Monoclinic La3NTeSe from first principles

The starting structure is a calculated one from the Alexandria database (agm005030213).

The geometry is from r2SCAN (our DFT code, 500 eV cutoff) under symmetry constraints. Single-point runs followed with the hybrid HSE06 (our DFT code). Values from PBEsol (our DFT code) and the machine-learned potential PET-OMAD-S follow a separate relaxation.

Computing times, on virtual CPUs of a shared AMD EPYC server
Method | k-points | One run
r2SCAN (our DFT code) | 4×8×4 | 2 min on 2 CPUs
r2SCAN (VASP) | 4×8×4 | not given
PBEsol (our DFT code) | 4×8×4 | 2 min on 1 CPU
SCAN+rVV10 (VASP) | 4×8×4 | not given
r2SCAN+SOC (our DFT code) | 4×8×4 | 4.5 min on 6 CPUs
HSE06 (our DFT code) | 4×8×4 | 3.2 min on 8 CPUs
PET-OMAD-S | n/a | under 1 s on 1 CPU
One run is the wall time to compute the 12-atom cell from scratch, at fixed geometry with those k-points, plus any analysis of its bands, orbitals and charges, which differs between methods.

HSE06 tends to make a metal's bands too wide and its moments too large, so a GGA is often nearer to measurement. The density of states is a broadened average over interpolated bands, and can be 20% or more from the value at the Fermi level itself.

The crystal is monoclinic, P21/m (No. 11), with a = 9.221 Å, b = 4.247 Å, c = 9.612 Å, β = 99.6°. Its sites are N 2e (0.585, 3/4, 0.100); Se 2e (0.846, 1/4, 0.328); Te 2e (0.329, 1/4, 0.292); La 2e (0.078, 3/4, 0.353), 2e (0.662, 1/4, 0.010), 2e (0.385, 1/4, 0.663).

Property | Method and value
Formation energy (eV/atom) | r2SCAN gives −1.848, PBEsol gives −1.632, PET-OMAD-S gives −1.528
Volume per atom (Å³) | r2SCAN gives 30.93, PBEsol gives 29.47, PET-OMAD-S gives 29.64
Bulk modulus (GPa) | PBEsol gives 49, PET-OMAD-S gives 46
Density of states within 0.4 eV of E_F (states/eV per atom) | r2SCAN gives 0.46, HSE06 gives 0.36, PBEsol gives 0.48
Shear modulus (GPa) | PBEsol gives 27, PET-OMAD-S gives 22
Debye temperature from elasticity (K) | PBEsol gives 228, PET-OMAD-S gives 206
Highest phonon at Γ (cm⁻¹) | PBEsol gives 514, PET-OMAD-S gives 520

It has no band gap in r2SCAN, and the states at the Fermi level are mainly La d. It has none in HSE06 either.

At 0 K, PBEsol finds no imaginary vibration at the zone centre.